Trigonal In4AlP3Sb2 from first principles

The starting structure is that of InP (F-43m), with 2/5 of the P replaced by Sb and 1/5 of the In replaced by Al in one ordered arrangement.

Method
The geometry is from PBEsol (420 eV cutoff) under symmetry constraints. Single-point runs followed with the hybrid PBE0. Values from the machine-learned potential PET-MAD-S 1.6+D3(BJ) follow a separate relaxation.

Computing times, on virtual CPUs of a shared Intel Xeon (Granite Rapids) server
Method | k-points | One run
PBEsol | 7×7×7 | 1.9 min on 2 CPUs
r2SCAN | 7×7×7 | 2 min on 1 CPU
PBE0 | 4×4×4 | 10 min on 2 CPUs
PET-MAD-S 1.6+D3(BJ) | n/a | under 1 s on 1 CPU
One run is the wall time to compute the 10-atom cell from scratch, at fixed geometry with those k-points, plus any analysis of its bands, orbitals and charges, which differs between methods.

The formation energy's elemental references include orthorhombic P.

Structure
data_In4AlP3Sb2
_symmetry_space_group_name_H-M 'R3m'
_symmetry_Int_Tables_number 160
_cell_length_a 4.284
_cell_length_b 4.284
_cell_length_c 52.53
_cell_angle_alpha 90
_cell_angle_beta 90
_cell_angle_gamma 120
loop_
_atom_site_label
_atom_site_fract_x
_atom_site_fract_y
_atom_site_fract_z
Al1 0 0 0.8022
P1 0 0 0.0494
P2 0 0 0.8472
P3 0 0 0.6526
In1 0 0 0.0008
In2 0 0 0.3977
In3 0 0 0.1954
In4 0 0 0.6044
Sb1 0 0 0.4514
Sb2 0 0 0.2489

Al has 1 P at 2.36 and 3 Sb at 2.64 Å.

Properties
Property | PBEsol | PBE0 | PET-MAD-S 1.6+D3(BJ)
Band gap (eV) | 0.00 | 0.67 | n/a
Formation energy (eV/atom) | −0.144 | n/a | −0.279
Volume per atom (Å³) | 27.83 | n/a | 27.69
Bulk modulus (GPa) | n/a | n/a | 58
Highest TO phonon at Γ (cm⁻¹) | 415 | n/a | 418

It has no band gap in PBEsol.

Stability
At 0 K, PBEsol finds no imaginary vibration at the zone centre.